Relaxed structures: TiMoN

In TiMoN, one Mo atom in 8 was replaced by Sb or W. All runs used one cell of 24 atoms, in which the atoms and the lattice relaxed.

TiMoN (P4/nmm), relaxed in BEEF-vdW (VASP):
{"group": "P4/nmm", "origin": 2, "cell": {"a": 3.065, "c": 7.656}, "sites": [["Mo", "2c", 0.25, 0.25, 0.5943], ["N", "2c", 0.25, 0.25, 0.8702], ["Ti", "2c", 0.25, 0.25, 0.1404]]}

Sb substituting for Mo in TiMoN (P4/nmm), 1 in 8, relaxed in r2SCAN (VASP):
{"group": "I4mm", "cell": {"a": 6.079, "c": 15.573}, "sites": [["Mo", "2a", 0, 0, 0.7989], ["Mo", "4b", 0, 0.5, 0.2971], ["Mo", "8c", 0.245, 0.245, 0.698], ["N", "2a", 0, 0, 0.4389], ["N", "2a", 0, 0, 0.9391], ["N", "4b", 0, 0.5, 0.4346], ["N", "8c", 0.2496, 0.2496, 0.5636], ["Sb", "2a", 0, 0, 0.2982], ["Ti", "2a", 0, 0, 0.0752], ["Ti", "2a", 0, 0, 0.5725], ["Ti", "4b", 0, 0.5, 0.0687], ["Ti", "8c", 0.2424, 0.2424, 0.9325]]}

Sb substituting for Mo in TiMoN (P4/nmm), 1 in 8, relaxed in PBEsol (VASP):
{"group": "I4mm", "cell": {"a": 6.003, "c": 15.635}, "sites": [["Mo", "2a", 0, 0, 0.8013], ["Mo", "4b", 0, 0.5, 0.2993], ["Mo", "8c", 0.2441, 0.2441, 0.6966], ["N", "2a", 0, 0, 0.4423], ["N", "2a", 0, 0, 0.9365], ["N", "4b", 0, 0.5, 0.4344], ["N", "8c", 0.25, 0.25, 0.0646], ["Sb", "2a", 0, 0, 0.2983], ["Ti", "2a", 0, 0, 0.0677], ["Ti", "2a", 0, 0, 0.571], ["Ti", "4b", 0, 0.5, 0.066], ["Ti", "8c", 0.2469, 0.2469, 0.9346]]}

Sb substituting for Mo in TiMoN (P4/nmm), 1 in 8, relaxed in BEEF-vdW (VASP):
{"group": "I4mm", "cell": {"a": 6.085, "c": 15.737}, "sites": [["Mo", "2a", 0, 0, 0.8], ["Mo", "4b", 0, 0.5, 0.2984], ["Mo", "8c", 0.2447, 0.2447, 0.6972], ["N", "2a", 0, 0, 0.4406], ["N", "2a", 0, 0, 0.938], ["N", "4b", 0, 0.5, 0.4347], ["N", "8c", 0.2498, 0.2498, 0.5639], ["Sb", "2a", 0, 0, 0.2984], ["Ti", "2a", 0, 0, 0.0719], ["Ti", "2a", 0, 0, 0.5721], ["Ti", "4b", 0, 0.5, 0.0676], ["Ti", "8c", 0.2443, 0.2443, 0.9334]]}

W substituting for Mo in TiMoN (P4/nmm), 1 in 8, relaxed in r2SCAN (VASP):
{"group": "I4mm", "cell": {"a": 6.122, "c": 15.19}, "sites": [["Mo", "2a", 0, 0, 0.7967], ["Mo", "4b", 0, 0.5, 0.2965], ["Mo", "8c", 0.2493, 0.2493, 0.7036], ["N", "2a", 0, 0, 0.4347], ["N", "2a", 0, 0, 0.9357], ["N", "4b", 0, 0.5, 0.4354], ["N", "8c", 0.2499, 0.2499, 0.5647], ["Ti", "2a", 0, 0, 0.0717], ["Ti", "2a", 0, 0, 0.5703], ["Ti", "4b", 0, 0.5, 0.0712], ["Ti", "8c", 0.2493, 0.2493, 0.9286], ["W", "2a", 0, 0, 0.2967]]}

W substituting for Mo in TiMoN (P4/nmm), 1 in 8, relaxed in PBEsol (VASP):
{"group": "I4mm", "cell": {"a": 6.069, "c": 15.148}, "sites": [["Mo", "2a", 0, 0, 0.7979], ["Mo", "4b", 0, 0.5, 0.2978], ["Mo", "8c", 0.2491, 0.2491, 0.7024], ["N", "2a", 0, 0, 0.4342], ["N", "2a", 0, 0, 0.9348], ["N", "4b", 0, 0.5, 0.4346], ["N", "8c", 0.25, 0.25, 0.0656], ["Ti", "2a", 0, 0, 0.0689], ["Ti", "2a", 0, 0, 0.568], ["Ti", "4b", 0, 0.5, 0.0684], ["Ti", "8c", 0.2495, 0.2495, 0.9313], ["W", "2a", 0, 0, 0.2977]]}

W substituting for Mo in TiMoN (P4/nmm), 1 in 8, relaxed in BEEF-vdW (VASP):
{"group": "I4mm", "cell": {"a": 6.137, "c": 15.303}, "sites": [["Mo", "2a", 0, 0, 0.7975], ["Mo", "4b", 0, 0.5, 0.2974], ["Mo", "8c", 0.2492, 0.2492, 0.7028], ["N", "2a", 0, 0, 0.4345], ["N", "2a", 0, 0, 0.9355], ["N", "4b", 0, 0.5, 0.4352], ["N", "8c", 0.25, 0.25, 0.5649], ["Ti", "2a", 0, 0, 0.0707], ["Ti", "2a", 0, 0, 0.5694], ["Ti", "4b", 0, 0.5, 0.0701], ["Ti", "8c", 0.2493, 0.2493, 0.9296], ["W", "2a", 0, 0, 0.2974]]}
